Relaxed structures: ZnAlAsS

In ZnAlAsS, a fraction x of the As atoms was replaced by P. Every composition used one cell of 12 atoms with 3 of these sites, and the atoms and the lattice relaxed.

ZnAlAsS (Cm), relaxed in PBEsol (VASP):
{"group": "Cm", "cell": {"a": 6.793, "b": 3.922, "c": 6.73, "beta": 109.67}, "sites": [["Al", "2a", 0.4967, 0, 0.49], ["As", "2a", 0.3736, 0.5, 0.6205], ["S", "2a", 0.3753, 0, 0.1259], ["Zn", "2a", 0.0003, 0, 0.001]]}

ZnAlAsS (started in Cm), relaxed in LDA (GPAW):
{"group": "R3m", "cell": {"a": 3.879, "c": 18.814}, "sites": [["Al", "3a", 0, 0, 0.5033], ["As", "3a", 0, 0, 0.1261], ["S", "3a", 0, 0, 0.6253], ["Zn", "3a", 0, 0, 0.9995]]}

ZnAlAsS (Cm), relaxed in r2SCAN (GPAW):
{"group": "Cm", "cell": {"a": 6.806, "b": 3.929, "c": 6.746, "beta": 109.65}, "sites": [["Al", "2a", 0.497, 0, 0.4909], ["As", "2a", 0.3733, 0.5, 0.6197], ["S", "2a", 0.3757, 0, 0.1273], ["Zn", "2a", 0.4998, 0.5, 0.9995]]}

Zn3Al3As2PS3 (Cm), relaxed in LDA (GPAW):
{"group": "Cm", "cell": {"a": 6.67, "b": 11.553, "c": 6.621, "beta": 109.62}, "sites": [["Al", "2a", 0.4956, 0, 0.5069], ["Al", "4b", 0.0058, 0.1625, 0.5076], ["As", "4b", 0.126, 0.3329, 0.3784], ["P", "2a", 0.1266, 0, 0.3791], ["S", "2a", 0.1254, 0.5, 0.8751], ["S", "4b", 0.125, 0.1652, 0.8754], ["Zn", "2a", 0.0026, 0, 0.0087], ["Zn", "4b", 0.4994, 0.1669, 0.9976]]}

Zn3Al3As2PS3 (Cm), relaxed in r2SCAN (GPAW):
{"group": "Cm", "cell": {"a": 6.754, "b": 11.7, "c": 6.708, "beta": 109.61}, "sites": [["Al", "2a", 0.4955, 0, 0.5063], ["Al", "4b", 0.0055, 0.1626, 0.5068], ["As", "4b", 0.1265, 0.3329, 0.3801], ["P", "2a", 0.1273, 0, 0.3814], ["S", "2a", 0.1243, 0.5, 0.8721], ["S", "4b", 0.124, 0.1652, 0.8723], ["Zn", "2a", 0.0034, 0, 0.0106], ["Zn", "4b", 0, 0.3331, 0.9994]]}

ZnAlPS (Cm), relaxed in PBEsol (VASP):
{"group": "Cm", "cell": {"a": 6.641, "b": 3.834, "c": 6.612, "beta": 109.56}, "sites": [["Al", "2a", 0.4992, 0, 0.4978], ["P", "2a", 0.3731, 0.5, 0.6196], ["S", "2a", 0.3759, 0, 0.1275], ["Zn", "2a", 0.4976, 0.5, 0.9924]]}
